Relaxed structures: Hf2ZrSSe5

In Hf2ZrSSe5, a fraction x of the Hf atoms was replaced by Ti. Every composition used one cell of 9 atoms with 2 of these sites, and the atoms and the lattice relaxed.

Hf2ZrSSe5 (Cm), relaxed in r2SCAN+D3(BJ) (our DFT code):
{"group": "Cm", "cell": {"a": 6.483, "b": 11.223, "c": 6.164, "beta": 90.08}, "sites": [["Hf", "4b", 0.1649, 0.1648, 0.0038], ["S", "2a", 0.0037, 0, 0.2287], ["Se", "2a", 0.3329, 0, 0.7479], ["Se", "4b", 0.3331, 0.3312, 0.7483], ["Se", "4b", 0.4987, 0.1681, 0.2572], ["Zr", "2a", 0.1699, 0.5, 0.0048]]}

Hf2ZrSSe5 (Cm), relaxed in BEEF-vdW (VASP):
{"group": "Cm", "cell": {"a": 6.53, "b": 11.305, "c": 6.622, "beta": 90.06}, "sites": [["Hf", "4b", 0.3356, 0.3352, 0.9962], ["S", "2a", 0.496, 0.5, 0.7868], ["Se", "2a", 0.1665, 0.5, 0.2375], ["Se", "4b", 0.0012, 0.3318, 0.7571], ["Se", "4b", 0.1667, 0.169, 0.2371], ["Zr", "2a", 0.3306, 0, 0.995]]}

Hf2ZrSSe5 (Cm), relaxed in HSE06+D3(BJ) (our DFT code):
{"group": "Cm", "cell": {"a": 6.396, "b": 11.074, "c": 5.932, "beta": 90.07}, "sites": [["Hf", "4b", 0.3354, 0.3351, 0.9962], ["S", "2a", 0.4973, 0.5, 0.7596], ["Se", "2a", 0.1664, 0.5, 0.2636], ["Se", "4b", 0.0007, 0.3323, 0.7313], ["Se", "4b", 0.1669, 0.1682, 0.2633], ["Zr", "2a", 0.3306, 0, 0.9952]]}

Hf2ZrSSe5 (Cm), relaxed in optB88-vdW (CP2K):
{"group": "Cm", "cell": {"a": 6.516, "b": 11.278, "c": 6.209, "beta": 90.13}, "sites": [["Hf", "4b", 0.1646, 0.1646, 0.0042], ["S", "2a", 0.0047, 0, 0.2291], ["Se", "2a", 0.3321, 0, 0.7461], ["Se", "4b", 0.3334, 0.331, 0.7469], ["Se", "4b", 0.4988, 0.1684, 0.2589], ["Zr", "2a", 0.1696, 0.5, 0.0048]]}

HfZrTiSSe5 (P1), relaxed in rVV10 (our DFT code):
9
Lattice="3.2139 -5.5839 0.0116 3.2181 5.584 0.0105 0.0251 0.0072 6.1109" pbc="T T T"
Ti 4.31 0.003 0.029
Hf 4.269 3.749 0.047
Zr 4.268 -3.741 0.058
S 6.356 -0.018 1.437
Se 3.24 -1.788 1.611
Se 3.268 1.803 1.611
Se 5.359 -1.808 4.557
Se 2.257 -0.005 4.556
Se 5.341 1.827 4.559

HfZrTiSSe5 (P1), relaxed in BEEF-vdW (VASP):
9
Lattice="3.2052 -5.5684 0.0103 3.2093 5.5685 0.0064 0.0183 0.0056 6.5676" pbc="T T T"
Ti 4.297 0.004 0.017
Hf 4.259 3.738 0.045
Zr 4.258 -3.729 0.061
S 6.341 -0.021 1.415
Se 3.228 -1.781 1.603
Se 3.262 1.799 1.601
Se 5.338 -1.809 5.021
Se 2.241 -0.009 5.018
Se 5.318 1.824 5.022

HfZrTiSSe5 (P1), relaxed in HSE06+D3(BJ) (our DFT code):
9
Lattice="3.1317 -5.4407 0.0134 3.1362 5.441 0.0106 0.0271 0.006 5.8824" pbc="T T T"
Ti 4.202 0 0.026
Hf 4.165 3.647 0.044
Zr 4.163 -3.644 0.055
S 6.182 -0.013 1.433
Se 3.162 -1.736 1.587
Se 3.184 1.75 1.586
Se 5.219 -1.753 4.353
Se 2.203 -0.001 4.352
Se 5.208 1.77 4.354

HfZrTiSSe5 (P1), relaxed in optB88-vdW (CP2K):
9
Lattice="3.1982 -5.5562 0.0103 3.2036 5.557 0.0116 0.0246 0.0084 6.1728" pbc="T T T"
Ti 4.29 0.004 0.026
Hf 4.25 3.73 0.048
Zr 4.249 -3.72 0.057
S 6.329 -0.024 1.432
Se 3.218 -1.779 1.605
Se 3.255 1.799 1.605
Se 5.339 -1.795 4.624
Se 2.24 -0.008 4.624
Se 5.314 1.823 4.628

ZrTi2SSe5 (Cm), relaxed in rVV10 (our DFT code):
{"group": "Cm", "cell": {"a": 6.317, "b": 10.912, "c": 6.075, "beta": 90.51}, "sites": [["S", "2a", 0.4845, 0.5, 0.7683], ["Se", "2a", 0.1779, 0.5, 0.2579], ["Se", "4b", 0.0056, 0.3266, 0.7386], ["Se", "4b", 0.1638, 0.1737, 0.2563], ["Ti", "4b", 0.3351, 0.336, 0.9957], ["Zr", "2a", 0.3286, 0, 0.9926]]}

ZrTi2SSe5 (Cm), relaxed in BEEF-vdW (VASP):
{"group": "Cm", "cell": {"a": 6.299, "b": 10.886, "c": 6.508, "beta": 90.44}, "sites": [["S", "2a", 0.0152, 0, 0.2138], ["Se", "2a", 0.3227, 0, 0.761], ["Se", "4b", 0.3362, 0.3261, 0.7618], ["Se", "4b", 0.4943, 0.1735, 0.2433], ["Ti", "4b", 0.165, 0.1643, 0.0039], ["Zr", "2a", 0.1712, 0.5, 0.0073]]}

ZrTi2SSe5 (Cm), relaxed in HSE06+D3(BJ) (our DFT code):
{"group": "Cm", "cell": {"a": 6.153, "b": 10.631, "c": 5.821, "beta": 90.52}, "sites": [["S", "2a", 0.4829, 0.5, 0.7605], ["Se", "2a", 0.1789, 0.5, 0.2638], ["Se", "4b", 0.0062, 0.3259, 0.7327], ["Se", "4b", 0.1633, 0.1737, 0.2621], ["Ti", "4b", 0.3349, 0.3355, 0.997], ["Zr", "2a", 0.3293, 0, 0.9921]]}

ZrTi2SSe5 (Cm), relaxed in optB88-vdW (CP2K):
{"group": "Cm", "cell": {"a": 6.291, "b": 10.869, "c": 6.147, "beta": 90.47}, "sites": [["S", "2a", 0.0155, 0, 0.2286], ["Se", "2a", 0.322, 0, 0.7459], ["Se", "4b", 0.3365, 0.3264, 0.7473], ["Se", "4b", 0.4944, 0.1735, 0.2576], ["Ti", "4b", 0.1647, 0.1642, 0.0041], ["Zr", "2a", 0.171, 0.5, 0.0073]]}
